Relaxed structures: Co2NiSn2S2

Biaxial strain was applied to Co2NiSn2S2 in the (001) plane. Positive strain is tensile. Indices refer to the conventional cell of the ordered crystal (C2/m). The atoms and the rest of the lattice relaxed, so that the only stress is the imposed one.

Co2NiSn2S2 (C2/m), spin-polarized, relaxed in PBE (GPAW):
{"group": "C2/m", "cell": {"a": 9.312, "b": 5.468, "c": 5.437, "beta": 125.34}, "sites": [["Co", "4e", 0.25, 0.25, 0], ["Ni", "2c", 0, 0, 0.5], ["S", "4i", 0.2164, 0.5, 0.2759], ["Sn", "2a", 0, 0, 0], ["Sn", "2d", 0, 0.5, 0.5]]}

Co2NiSn2S2 (C2/m), -0.75% biaxial strain in the (001) plane, spin-polarized, relaxed in PBE (GPAW):
{"group": "C2/m", "cell": {"a": 9.242, "b": 5.427, "c": 5.442, "beta": 124.89}, "sites": [["Co", "4e", 0.25, 0.25, 0], ["Ni", "2c", 0, 0, 0.5], ["S", "4i", 0.216, 0.5, 0.2763], ["Sn", "2a", 0, 0, 0], ["Sn", "2d", 0, 0.5, 0.5]]}

Co2NiSn2S2 (C2/m), -1.5% biaxial strain in the (001) plane, spin-polarized, relaxed in PBE (GPAW):
{"group": "C2/m", "cell": {"a": 9.172, "b": 5.386, "c": 5.447, "beta": 124.38}, "sites": [["Co", "4e", 0.25, 0.25, 0], ["Ni", "2c", 0, 0, 0.5], ["S", "4i", 0.2157, 0.5, 0.2767], ["Sn", "2a", 0, 0, 0], ["Sn", "2d", 0, 0.5, 0.5]]}

Co2NiSn2S2 (C2/m), -2.25% biaxial strain in the (001) plane, spin-polarized, relaxed in PBE (GPAW):
{"group": "C2/m", "cell": {"a": 9.102, "b": 5.345, "c": 5.455, "beta": 123.89}, "sites": [["Co", "4e", 0.25, 0.25, 0], ["Ni", "2c", 0, 0, 0.5], ["S", "4i", 0.2154, 0.5, 0.2769], ["Sn", "2a", 0, 0, 0], ["Sn", "2d", 0, 0.5, 0.5]]}

Co2NiSn2S2 (C2/m), -2.25% biaxial strain in the (001) plane, other dimensions held, spin-polarized, relaxed in PBE (GPAW):
{"group": "C2/m", "cell": {"a": 9.102, "b": 5.345, "c": 5.397, "beta": 124.73}, "sites": [["Co", "4e", 0.25, 0.25, 0], ["Ni", "2c", 0, 0, 0.5], ["S", "4i", 0.2138, 0.5, 0.2769], ["Sn", "2a", 0, 0, 0], ["Sn", "2d", 0, 0.5, 0.5]]}
